Relaxed structures: ZrO2

Biaxial strain was applied to ZrO2 in the (001) plane. Positive strain is tensile. The atoms and the rest of the lattice relaxed, so that the only stress is the imposed one.

ZrO2 (P21/c), -2% biaxial strain in the (001) plane, relaxed in PBEsol (Quantum ESPRESSO):
{"group": "P2_1/c", "cell": {"a": 5.026, "b": 5.108, "c": 5.4, "beta": 98.95}, "sites": [["O", "4e", 0.0643, 0.1784, 0.8559], ["O", "4e", 0.4452, 0.7432, 0.9763], ["Zr", "4e", 0.2782, 0.0432, 0.2106]]}

ZrO2 (P21/c), -1% biaxial strain in the (001) plane, relaxed in PBEsol (Quantum ESPRESSO):
{"group": "P2_1/c", "cell": {"a": 5.077, "b": 5.16, "c": 5.344, "beta": 99.27}, "sites": [["O", "4e", 0.0686, 0.1684, 0.8465], ["O", "4e", 0.4466, 0.7424, 0.9785], ["Zr", "4e", 0.2779, 0.0432, 0.2099]]}

ZrO2 (P21/c), +1% biaxial strain in the (001) plane, relaxed in PBEsol (Quantum ESPRESSO):
{"group": "P2_1/c", "cell": {"a": 5.179, "b": 5.265, "c": 5.253, "beta": 100.0}, "sites": [["O", "4e", 0.0704, 0.1602, 0.8374], ["O", "4e", 0.4508, 0.7422, 0.9803], ["Zr", "4e", 0.2765, 0.0435, 0.209]]}

ZrO2 (P21/c), +2% biaxial strain in the (001) plane, relaxed in PBEsol (Quantum ESPRESSO):
{"group": "P2_1/c", "cell": {"a": 5.231, "b": 5.317, "c": 5.215, "beta": 100.43}, "sites": [["O", "4e", 0.0703, 0.158, 0.8346], ["O", "4e", 0.4531, 0.7421, 0.9806], ["Zr", "4e", 0.2758, 0.0439, 0.2086]]}

ZrO2 (P21/c), +2% biaxial strain in the (001) plane, other dimensions held, relaxed in PBEsol (Quantum ESPRESSO):
{"group": "P2_1/c", "cell": {"a": 5.231, "b": 5.317, "c": 5.298, "beta": 99.8}, "sites": [["O", "4e", 0.067, 0.1669, 0.8445], ["O", "4e", 0.4545, 0.7422, 0.9769], ["Zr", "4e", 0.2754, 0.0452, 0.2096]]}
